Relaxed structures: CuS

In CuS, every Cu atom was replaced by Co, Ni or Zn. Each began in the structure of CuS, and the atoms and the lattice relaxed within its symmetry.

CoS (P63/mmc), unstable to distortion according to a learned potential, relaxed in PBEsol (VASP):
{"group": "P6_3/mmc", "cell": {"a": 3.515, "c": 15.995}, "sites": [["Co", "2d", "1/3", "2/3", 0.75], ["Co", "4f", "1/3", "2/3", 0.1184], ["S", "2c", "1/3", "2/3", 0.25], ["S", "4e", 0, 0, 0.0723]]}

NiS (P63/mmc), unstable to distortion according to a learned potential, relaxed in PBEsol (VASP):
{"group": "P6_3/mmc", "cell": {"a": 3.604, "c": 15.795}, "sites": [["Ni", "2d", "1/3", "2/3", 0.75], ["Ni", "4f", "1/3", "2/3", 0.1123], ["S", "2c", "1/3", "2/3", 0.25], ["S", "4e", 0, 0, 0.0671]]}

ZnS (P63/mmc), unstable to distortion according to a learned potential, relaxed in PBEsol (VASP):
{"group": "P6_3/mmc", "cell": {"a": 3.849, "c": 21.281}, "sites": [["S", "2c", "1/3", "2/3", 0.25], ["S", "4e", 0, 0, 0.0988], ["Zn", "2d", "1/3", "2/3", 0.75], ["Zn", "4f", "1/3", "2/3", 0.1135]]}

NiS (P63/mmc), held on the lattice of CuS, spin-polarized, relaxed in PBEsol (VASP):
{"group": "P6_3/mmc", "cell": {"a": 3.743, "c": 16.183}, "sites": [["Ni", "2d", "1/3", "2/3", 0.75], ["Ni", "4f", "1/3", "2/3", 0.1128], ["S", "2c", "1/3", "2/3", 0.25], ["S", "4e", 0, 0, 0.0674]]}
